Tetragonal Co8LiZn3Ge4 from first principles

This crystal was modelled from Co2ZnGe (P4/mmm) by replacing 25% of the Zn by Li in an ordered pattern.

r2SCAN: meta-GGA DFT (our DFT code), gave the structure
HSE06: hybrid DFT (our DFT code), at the r2SCAN geometry
PBEsol: plane-wave DFT (our DFT code), relaxed for itself

Computing times, on virtual CPUs of a shared AMD EPYC server
Method | k-points | One run
r2SCAN (our DFT code) | 6×6×6 | 72 s on 1 CPU
r2SCAN (VASP) | 6×6×6 | not given
PBEsol (our DFT code) | 6×6×6 | 44 s on 1 CPU
r2SCAN (our DFT code, second run) | 6×6×6 | 2.7 min on 2 CPUs
HSE06 (our DFT code) | 6×6×6 | 77 s on 12 CPUs
HSEsol (our DFT code) | 6×6×6 | 53 s on 12 CPUs
One run is the wall time to compute the 16-atom cell from scratch, at fixed geometry with those k-points, plus any analysis of its bands, orbitals and charges, which differs between methods.

The properties listed below are for a state with no moment on Co. HSE06 tends to make a metal's bands too wide and its moments too large, so a GGA is often nearer to measurement. The density of states is a broadened average over interpolated bands, and can be 20% or more from the value at the Fermi level itself.

The crystal is tetragonal (I4/mmm). Its primitive cell in POSCAR format:
Co8LiZn3Ge4
1.0
0 5.6779 0
-5.6779 0 0
2.8389 2.8389 5.6534
Co Li Zn Ge
8 1 3 4
Direct
0.8635 0.1365 0.265
0.8635 0.6285 0.265
0.3715 0.1365 0.265
0.3715 0.6285 0.265
0.6365 0.3635 0.735
0.6365 0.8715 0.735
0.1285 0.3635 0.735
0.1285 0.8715 0.735
0.25 0.75 0
0.25 0.25 0
0.75 0.75 0
0.75 0.25 0
0.0076 0.9924 0.4849
0 0.5 0.5
0.5 0 0.5
0.4924 0.5076 0.5151

At 0 K, PBEsol finds no imaginary vibration at the zone centre. In r2SCAN it is unstable against its elements.

Property | Method and value
Formation energy (eV/atom) | r2SCAN gives 0.025, PBEsol gives −0.164
Volume per atom (Å³) | r2SCAN gives 11.39, PBEsol gives 11.32
Bulk modulus (GPa) | PBEsol gives 177
Density of states within 0.4 eV of E_F (states/eV per atom) | r2SCAN gives 0.48, HSE06 gives 0.23, PBEsol gives 0.54
Shear modulus (GPa) | PBEsol gives 79
Debye temperature from elasticity (K) | PBEsol gives 444

It has no band gap in r2SCAN, and the states at the Fermi level are mainly Co d. It has none in HSE06 or HSEsol either.